Crystal record: VPtSe4 (P-3m1)

This crystal was modelled from SnPtSe4 (P-3m1; itself made from PtSe2 by substitution) by replacing Sn by V.

Structure relaxed by PBE+D3(BJ) in a DFT program.

Computing times, on virtual CPUs of a shared Intel Xeon (Granite Rapids) server
Method | k-points | One run
PBE+D3(BJ) | 11×11×4 | 3.7 min on 1 CPU
One run is the wall time to compute the 6-atom cell from scratch, at fixed geometry with those k-points, plus any analysis of its bands, orbitals and charges, which differs between methods.

A machine-learned potential finds that this structure, once disturbed, distorts and gains at least 9 meV per atom. The density of states is a broadened average over interpolated bands, and can be 20% or more from the value at the Fermi level itself. Bulk VPtSe4 was computed with parallel spins. At its relaxed geometry under PBE+D3(BJ), the lower of two antiparallel starts ends within 15 meV per magnetic atom, so the true order is left open.

The crystal is trigonal (P-3m1). Its primitive cell in POSCAR format:
VPtSe4
1.0
3.6153 0 0
-1.8077 3.131 0
0 0 10.6189
Se V Pt
4 1 1
Direct
0.3333 0.6667 0.3713
0.6667 0.3333 0.1345
0.3333 0.6667 0.8655
0.6667 0.3333 0.6287
0 0 0
0 0 0.5

Property | PBE+D3(BJ)
Formation energy (eV/atom) | −0.477
Spin moment per atom (μB) | 0.21
Volume per atom (Å³) | 20.03
Density of states at E_F (states/eV per atom) | 0.43

It has no band gap in PBE+D3(BJ), and the states at the Fermi level are mainly V d and Se p.